Relaxed structures: Ru

Films of Ru with (001) faces were cut to different thicknesses. Each has the bulk's composition, and bare surfaces. The in-plane lattice was held at the bulk's, and all atoms relaxed.

The (001) surface of Ru (Fm-3m), 3.8 Å film, relaxed in PBE (Quantum ESPRESSO):
2
Lattice="2.6932 0 0 0 2.6932 0 0 0 14.9047" pbc="T T F"
Ru 1.347 1.347 6.63
Ru 0 0 8.275

The (001) surface of Ru (Fm-3m), 9.5 Å film, relaxed in PBE (Quantum ESPRESSO):
5
Lattice="2.6932 0 0 0 2.6932 0 0 0 20.6188" pbc="T T F"
Ru 1.347 1.347 6.584
Ru 0 0 8.384
Ru 1.347 1.347 10.309
Ru 0 0 12.235
Ru 1.347 1.347 14.034

The (001) surface of Ru (Fm-3m), 15.2 Å film, relaxed in PBE (Quantum ESPRESSO):
8
Lattice="2.6932 0 0 0 2.6932 0 0 0 26.3329" pbc="T T F"
Ru 1.347 1.347 6.589
Ru 0 0 8.357
Ru 1.347 1.347 10.346
Ru 0 0 12.18
Ru 1.347 1.347 14.153
Ru 0 0 15.987
Ru 1.347 1.347 17.976
Ru 0 0 19.744

The (001) surface of Ru (Fm-3m), 21.0 Å film, relaxed in PBE (Quantum ESPRESSO):
11
Lattice="2.6932 0 0 0 2.6932 0 0 0 32.047" pbc="T T F"
Ru 1.347 1.347 6.589
Ru 0 0 8.356
Ru 1.347 1.347 10.341
Ru 0 0 12.187
Ru 1.347 1.347 14.126
Ru 0 0 16.024
Ru 1.347 1.347 17.921
Ru 0 0 19.86
Ru 1.347 1.347 21.706
Ru 0 0 23.691
Ru 1.347 1.347 25.458
